Relaxed structures: Cs2PtCl6

In Cs2PtCl6, every Pt atom was replaced by Ru, Te or W. Each began in the structure of Cs2PtCl6, and the atoms and the lattice relaxed within its symmetry.

Cs2RuCl6 (Fm-3m), spin-polarized, relaxed in PBEsol (GPAW):
{"group": "Fm-3m", "cell": {"a": 10.097}, "sites": [["Cl", "24e", 0, 0, 0.2301], ["Cs", "8c", 0.25, 0.25, 0.25], ["Ru", "4a", 0, 0, 0]]}

Cs2TeCl6 (Fm-3m), relaxed in PBEsol (GPAW):
{"group": "Fm-3m", "cell": {"a": 10.405}, "sites": [["Cl", "24e", 0, 0, 0.2441], ["Cs", "8c", 0.25, 0.25, 0.25], ["Te", "4a", 0, 0, 0]]}
